Relaxed structures: NaRhTe2

In NaRhTe2, every Na atom was replaced by Li or K. Each began in the structure of NaRhTe2, and the atoms and the lattice relaxed within its symmetry.

NaRhTe2 (P-3m1), relaxed in PBEsol (Quantum ESPRESSO):
{"group": "P-3m1", "cell": {"a": 4.058, "c": 6.947}, "sites": [["Na", "1a", 0, 0, 0], ["Rh", "1b", 0, 0, 0.5], ["Te", "2d", "1/3", "2/3", 0.3158]]}

NaRhTe2 (P-3m1), relaxed in optB86b-vdW (VASP):
{"group": "P-3m1", "cell": {"a": 4.075, "c": 6.958}, "sites": [["Na", "1a", 0, 0, 0], ["Rh", "1b", 0, 0, 0.5], ["Te", "2d", "1/3", "2/3", 0.3118]]}

NaRhTe2 (P-3m1), relaxed in SCAN+rVV10 (VASP):
{"group": "P-3m1", "cell": {"a": 4.034, "c": 6.927}, "sites": [["Na", "1a", 0, 0, 0], ["Rh", "1b", 0, 0, 0.5], ["Te", "2d", "1/3", "2/3", 0.3133]]}

NaRhTe2 (P-3m1), relaxed in revM06 (VASP):
{"group": "P-3m1", "cell": {"a": 4.017, "c": 7.144}, "sites": [["Na", "1a", 0, 0, 0], ["Rh", "1b", 0, 0, 0.5], ["Te", "2d", "1/3", "2/3", 0.3118]]}

LiRhTe2 (P-3m1), relaxed in optB86b-vdW (VASP):
{"group": "P-3m1", "cell": {"a": 4.121, "c": 5.806}, "sites": [["Li", "1a", 0, 0, 0], ["Rh", "1b", 0, 0, 0.5], ["Te", "2d", "1/3", "2/3", 0.2776]]}

LiRhTe2 (P-3m1), relaxed in SCAN+rVV10 (VASP):
{"group": "P-3m1", "cell": {"a": 4.067, "c": 5.909}, "sites": [["Li", "1a", 0, 0, 0], ["Rh", "1b", 0, 0, 0.5], ["Te", "2d", "1/3", "2/3", 0.2844]]}

KRhTe2 (P-3m1), relaxed in PBEsol (Quantum ESPRESSO):
{"group": "P-3m1", "cell": {"a": 4.082, "c": 7.643}, "sites": [["K", "1a", 0, 0, 0], ["Rh", "1b", 0, 0, 0.5], ["Te", "2d", "1/3", "2/3", 0.3343]]}

KRhTe2 (P-3m1), relaxed in optB86b-vdW (VASP):
{"group": "P-3m1", "cell": {"a": 4.099, "c": 7.696}, "sites": [["K", "1a", 0, 0, 0], ["Rh", "1b", 0, 0, 0.5], ["Te", "2d", "1/3", "2/3", 0.3316]]}

KRhTe2 (P-3m1), relaxed in SCAN+rVV10 (VASP):
{"group": "P-3m1", "cell": {"a": 4.064, "c": 7.691}, "sites": [["K", "1a", 0, 0, 0], ["Rh", "1b", 0, 0, 0.5], ["Te", "2d", "1/3", "2/3", 0.3337]]}

KRhTe2 (P-3m1), relaxed in revM06 (VASP):
{"group": "P-3m1", "cell": {"a": 4.055, "c": 7.807}, "sites": [["K", "1a", 0, 0, 0], ["Rh", "1b", 0, 0, 0.5], ["Te", "2d", "1/3", "2/3", 0.3306]]}
